Relaxed structures: Pt4S

Hydrostatic pressure was applied to Pt4S. The atoms and the lattice relaxed at each pressure.

Pt4S (P-421c), unstable to distortion according to a learned potential, relaxed in rMS-RPBEl (VASP):
{"group": "P-42_1c", "cell": {"a": 5.176, "c": 5.571}, "sites": [["Pt", "8e", 0.1375, 0.2754, 0.3579], ["S", "2a", 0, 0, 0]]}

Pt4S (P-421c), at 2.5 GPa, relaxed in r2SCAN (VASP):
{"group": "P-42_1c", "cell": {"a": 5.172, "c": 5.656}, "sites": [["Pt", "8e", 0.1411, 0.2754, 0.358], ["S", "2a", 0, 0, 0]]}

Pt4S (P-421c), at 2.5 GPa, relaxed in PBEsol (VASP):
{"group": "P-42_1c", "cell": {"a": 5.16, "c": 5.542}, "sites": [["Pt", "8e", 0.1359, 0.2742, 0.3555], ["S", "2a", 0, 0, 0]]}

Pt4S (P-421c), at 2.5 GPa, relaxed in rMS-RPBEl (VASP):
{"group": "P-42_1c", "cell": {"a": 5.161, "c": 5.542}, "sites": [["Pt", "8e", 0.1369, 0.2752, 0.3572], ["S", "2a", 0, 0, 0]]}

Pt4S (P-421c), at 5 GPa, relaxed in r2SCAN (VASP):
{"group": "P-42_1c", "cell": {"a": 5.164, "c": 5.611}, "sites": [["Pt", "8e", 0.1401, 0.2753, 0.3575], ["S", "2a", 0, 0, 0]]}

Pt4S (P-421c), at 5 GPa, relaxed in PBEsol (VASP):
{"group": "P-42_1c", "cell": {"a": 5.145, "c": 5.519}, "sites": [["Pt", "8e", 0.1354, 0.2741, 0.3551], ["S", "2a", 0, 0, 0]]}

Pt4S (P-421c), at 5 GPa, relaxed in rMS-RPBEl (VASP):
{"group": "P-42_1c", "cell": {"a": 5.147, "c": 5.517}, "sites": [["Pt", "8e", 0.1363, 0.275, 0.3567], ["S", "2a", 0, 0, 0]]}

Pt4S (P-421c), at 10 GPa, relaxed in r2SCAN (VASP):
{"group": "P-42_1c", "cell": {"a": 5.14, "c": 5.55}, "sites": [["Pt", "8e", 0.1387, 0.275, 0.3565], ["S", "2a", 0, 0, 0]]}

Pt4S (P-421c), at 10 GPa, relaxed in PBEsol (VASP):
{"group": "P-42_1c", "cell": {"a": 5.118, "c": 5.476}, "sites": [["Pt", "8e", 0.1346, 0.2738, 0.3543], ["S", "2a", 0, 0, 0]]}

Pt4S (P-421c), at 10 GPa, relaxed in rMS-RPBEl (VASP):
{"group": "P-42_1c", "cell": {"a": 5.119, "c": 5.472}, "sites": [["Pt", "8e", 0.1353, 0.2746, 0.3556], ["S", "2a", 0, 0, 0]]}
